Relaxed structures: Co2RuNiCu3

The Ru and Co atoms of Co2RuNiCu3 were arranged in different patterns on the sites that they share. All patterns used one cell of 14 atoms with 6 of these sites, and the atoms and the lattice relaxed.

Co2RuNiCu3 (Fmm2), I4mm order with 40% unlike pairs, spin-polarized, relaxed in PBEsol:
{"group": "Fmm2", "cell": {"a": 3.588, "b": 3.59, "c": 24.436}, "sites": [["Co", "4a", 0, 0, 0.5704], ["Co", "4a", 0, 0, 0.8553], ["Cu", "4a", 0, 0, 0.4269], ["Cu", "4a", 0, 0, 0.7186], ["Cu", "4a", 0, 0, 0.9986], ["Ni", "4a", 0, 0, 0.2902], ["Ru", "4a", 0, 0, 0.1385]]}

Co2RuNiCu3 (Fmm2), I4mm order with 40% unlike pairs, spin-polarized, relaxed in r2SCAN (doubtful):
{"group": "Fmm2", "cell": {"a": 3.611, "b": 3.613, "c": 24.842}, "sites": [["Co", "4a", 0, 0, 0.5693], ["Co", "4a", 0, 0, 0.8547], ["Cu", "4a", 0, 0, 0.4264], ["Cu", "4a", 0, 0, 0.7195], ["Cu", "4a", 0, 0, 0.9974], ["Ni", "4a", 0, 0, 0.2904], ["Ru", "4a", 0, 0, 0.1407]]}

Co2RuNiCu3 (Fmm2), I4mm order with 0% unlike pairs, spin-polarized, relaxed in PBEsol:
{"group": "Fmm2", "cell": {"a": 3.582, "b": 3.586, "c": 24.597}, "sites": [["Co", "4a", 0, 0, 0.4239], ["Co", "4a", 0, 0, 0.8609], ["Cu", "4a", 0, 0, 0.2892], ["Cu", "4a", 0, 0, 0.5674], ["Cu", "4a", 0, 0, 0.9954], ["Ni", "4a", 0, 0, 0.7182], ["Ru", "4a", 0, 0, 0.1466]]}

Co2RuNiCu3 (Fmm2), I4mm order with 0% unlike pairs, spin-polarized, relaxed in r2SCAN (doubtful):
{"group": "Fmm2", "cell": {"a": 3.593, "b": 3.597, "c": 24.98}, "sites": [["Co", "4a", 0, 0, 0.4252], ["Co", "4a", 0, 0, 0.8593], ["Cu", "4a", 0, 0, 0.2877], ["Cu", "4a", 0, 0, 0.5682], ["Cu", "4a", 0, 0, 0.9968], ["Ni", "4a", 0, 0, 0.7175], ["Ru", "4a", 0, 0, 0.1468]]}
